Relaxed structures: CoNiGeSi

A uniaxial stress strained CoNiGeSi along [100]. Positive strain is tensile. Indices refer to the conventional cell of the ordered crystal (Pmm2). On the tetragonal axes of the simpler crystal in which Si and Ge aren't told apart, [100] is of the type <100>. The atoms and the rest of the lattice relaxed, so that the only stress is the imposed one.

CoNiGeSi (Pmm2), spin-polarized, unstable to distortion according to a learned potential, relaxed in PBEsol (VASP):
{"group": "Pmm2", "cell": {"a": 2.93, "b": 3.368, "c": 14.374}, "sites": [["Co", "1a", 0, 0, 0.8845], ["Co", "1d", 0.5, 0.5, 0.1101], ["Co", "1d", 0.5, 0.5, 0.7746], ["Ge", "1a", 0, 0, 0.3912], ["Ge", "1d", 0.5, 0.5, 0.2752], ["Ge", "1d", 0.5, 0.5, 0.9438], ["Ni", "1a", 0, 0, 0.216], ["Ni", "1a", 0, 0, 0.5574], ["Ni", "1d", 0.5, 0.5, 0.4556], ["Si", "1a", 0, 0, 0.0527], ["Si", "1a", 0, 0, 0.7217], ["Si", "1d", 0.5, 0.5, 0.6171]]}

CoNiGeSi (Pmm2), -0.75% uniaxial strain along [100], spin-polarized, relaxed in PBEsol (VASP):
{"group": "Pmm2", "cell": {"a": 2.908, "b": 3.386, "c": 14.383}, "sites": [["Co", "1a", 0, 0, 0.8845], ["Co", "1d", 0.5, 0.5, 0.11], ["Co", "1d", 0.5, 0.5, 0.7746], ["Ge", "1a", 0, 0, 0.3913], ["Ge", "1d", 0.5, 0.5, 0.2751], ["Ge", "1d", 0.5, 0.5, 0.9437], ["Ni", "1a", 0, 0, 0.216], ["Ni", "1a", 0, 0, 0.5575], ["Ni", "1d", 0.5, 0.5, 0.4556], ["Si", "1a", 0, 0, 0.0528], ["Si", "1a", 0, 0, 0.7219], ["Si", "1d", 0.5, 0.5, 0.6171]]}

CoNiGeSi (Pmm2), -1.5% uniaxial strain along [100], spin-polarized, relaxed in PBEsol (VASP):
{"group": "Pmm2", "cell": {"a": 2.886, "b": 3.402, "c": 14.394}, "sites": [["Co", "1a", 0, 0, 0.8845], ["Co", "1d", 0.5, 0.5, 0.1098], ["Co", "1d", 0.5, 0.5, 0.7746], ["Ge", "1a", 0, 0, 0.3914], ["Ge", "1d", 0.5, 0.5, 0.2749], ["Ge", "1d", 0.5, 0.5, 0.9435], ["Ni", "1a", 0, 0, 0.2159], ["Ni", "1a", 0, 0, 0.5577], ["Ni", "1d", 0.5, 0.5, 0.4557], ["Si", "1a", 0, 0, 0.0528], ["Si", "1a", 0, 0, 0.7221], ["Si", "1d", 0.5, 0.5, 0.6171]]}

CoNiGeSi (Pmm2), -2.25% uniaxial strain along [100], spin-polarized, relaxed in PBEsol (VASP):
{"group": "Pmm2", "cell": {"a": 2.864, "b": 3.418, "c": 14.41}, "sites": [["Co", "1a", 0, 0, 0.8845], ["Co", "1d", 0.5, 0.5, 0.1095], ["Co", "1d", 0.5, 0.5, 0.7747], ["Ge", "1a", 0, 0, 0.3916], ["Ge", "1d", 0.5, 0.5, 0.2746], ["Ge", "1d", 0.5, 0.5, 0.9433], ["Ni", "1a", 0, 0, 0.2158], ["Ni", "1a", 0, 0, 0.5579], ["Ni", "1d", 0.5, 0.5, 0.4558], ["Si", "1a", 0, 0, 0.0528], ["Si", "1a", 0, 0, 0.7223], ["Si", "1d", 0.5, 0.5, 0.6172]]}

CoNiGeSi (Pmm2), -2.25% uniaxial strain along [100], other dimensions held, spin-polarized, relaxed in PBEsol (VASP):
{"group": "Pmm2", "cell": {"a": 2.864, "b": 3.369, "c": 14.373}, "sites": [["Co", "1a", 0, 0, 0.8842], ["Co", "1d", 0.5, 0.5, 0.11], ["Co", "1d", 0.5, 0.5, 0.7748], ["Ge", "1a", 0, 0, 0.3912], ["Ge", "1d", 0.5, 0.5, 0.2752], ["Ge", "1d", 0.5, 0.5, 0.9438], ["Ni", "1a", 0, 0, 0.2157], ["Ni", "1a", 0, 0, 0.5575], ["Ni", "1d", 0.5, 0.5, 0.4559], ["Si", "1a", 0, 0, 0.0527], ["Si", "1a", 0, 0, 0.7218], ["Si", "1d", 0.5, 0.5, 0.6173]]}
